YSc3C2Te2 (P3m1)

This crystal was derived from YSc3C2S2 (P3m1) by replacing S by Te.

Method
PBEsol: plane-wave DFT (our DFT code), gave the structure
SevenNet-0: machine-learned potential, relaxed for itself

Computing times, on virtual CPUs of a shared Intel Xeon server
Method | k-points | One run
PBEsol (our DFT code) | 11×11×3 | 75 s on 1 CPU
r2SCAN (our DFT code) | 11×11×3 | 60 s on 1 CPU
SCAN+rVV10 (VASP) | 11×11×3 | not given
HSE06 (our DFT code) | 9×9×3 | 2.4 min on 4 CPUs
HISS (our DFT code) | 9×9×3 | 2.8 min on 4 CPUs
SevenNet-0 | n/a | under 1 s on 1 CPU
One run is the wall time to compute the 8-atom cell from scratch, at fixed geometry with those k-points, plus any analysis of its bands, orbitals and charges, which differs between methods.

The formation energy's elemental references include diamond-cubic C. The resistivity is only the part that phonons cause in a perfect, ordered crystal, by the Boltzmann equation with harmonic phonons and no thermal expansion. In tests, half of 74 compounds measured 1.1 to 2 times r2SCAN's value, or 1.2 to 2.1 times PBEsol's, in part from their defects. A quarter measured more, carbides often several times as much, and a few about a third less than was computed. The mean over directions is the inverse of the mean conductivity, and is near a polycrystal's value.

Structure
data_YSc3C2Te2
_symmetry_space_group_name_H-M 'P3m1'
_symmetry_Int_Tables_number 156
_cell_length_a 3.59
_cell_length_b 3.59
_cell_length_c 13.32
_cell_angle_alpha 90
_cell_angle_beta 90
_cell_angle_gamma 120
loop_
_atom_site_label
_atom_site_fract_x
_atom_site_fract_y
_atom_site_fract_z
C1 0.6667 0.3333 0.401
C2 0.6667 0.3333 0.8873
Te1 0 0 0.644
Te2 0.3333 0.6667 0.1588
Sc1 0 0 0.3139
Sc2 0.3333 0.6667 0.4884
Sc3 0.3333 0.6667 0.7999
Y1 0 0 0.9872

Properties
Property | PBEsol | SevenNet-0
Formation energy (eV/atom) | −0.915 | −0.928
Volume per atom (Å³) | 18.58 | 19.14
Resistivity from phonons at 300 K (mean over directions), in μΩ cm | 47.1 | n/a
Bulk modulus (GPa) | 104 | 90

It has no band gap in PBEsol, and the states at the Fermi level are mainly Sc d and Te p. It has none in HSE06 or HISS either. r2SCAN in our DFT code disagrees on the resistivity from phonons at 300 K (mean over directions), giving 61.2 μΩ cm.

Stability
At 0 K, PBEsol finds no imaginary vibration in a supercell of 256 atoms.